Computed properties of Pd4CuAgSn8 (C2/m)

This crystal was derived from Pd2AgSn4 (R-3m) by replacing 50% of the Ag by Cu in an ordered pattern.

We optimised the atoms and lattice with plane-wave PBEsol in VASP, keeping the symmetry. For comparison we relaxed it with the machine-learned potential PET-OMAD-S.

Computing times, on virtual CPUs of a shared AMD EPYC server
Method | k-points | One run
PBEsol (VASP) | 10×6×10 | 8.3 min on 16 CPUs
r2SCAN (VASP) | 10×6×10 | 23 min on 16 CPUs
TM (VASP) | 10×6×10 | 27 min on 16 CPUs
PET-OMAD-S | n/a | under 1 s on 1 CPU
One run is the wall time to compute the 14-atom cell from scratch, at fixed geometry with those k-points, plus any analysis of its bands, orbitals and charges, which differs between methods.

The density of states is a broadened average over interpolated bands, and can be 20% or more from the value at the Fermi level itself.

data_Pd4CuAgSn8
_symmetry_space_group_name_H-M 'C2/m'
_symmetry_Int_Tables_number 12
_cell_length_a 18.373
_cell_length_b 4.316
_cell_length_c 7.496
_cell_angle_alpha 90
_cell_angle_beta 97.65
_cell_angle_gamma 90
loop_
_atom_site_label
_atom_site_fract_x
_atom_site_fract_y
_atom_site_fract_z
Pd1 0.1435 0 0.05
Pd2 0.3519 0 0.4488
Cu1 0 0 0
Ag1 0 0.5 0.5
Sn1 0.3001 0 0.098
Sn2 0.1987 0 0.3991
Sn3 0.0754 0 0.6988
Sn4 0.5714 0 0.1846

At 0 K, PET-OMAD-S finds no imaginary vibration in a supercell of 28 atoms. Its PBEsol energy of mixing from Pd2AgSn4 and Pd2CuSn4 in the R-3m structure is +6 meV/atom.

Property | PBEsol | PET-OMAD-S
Formation energy (eV/atom) | −0.342 | −0.346
Volume per atom (Å³) | 21.04 | 20.97
Bulk modulus (GPa) | n/a | 88
Density of states within 0.4 eV of E_F (states/eV per atom) | 0.38 | n/a

It has no band gap in PBEsol, and the states at the Fermi level are mainly Sn p and Pd d.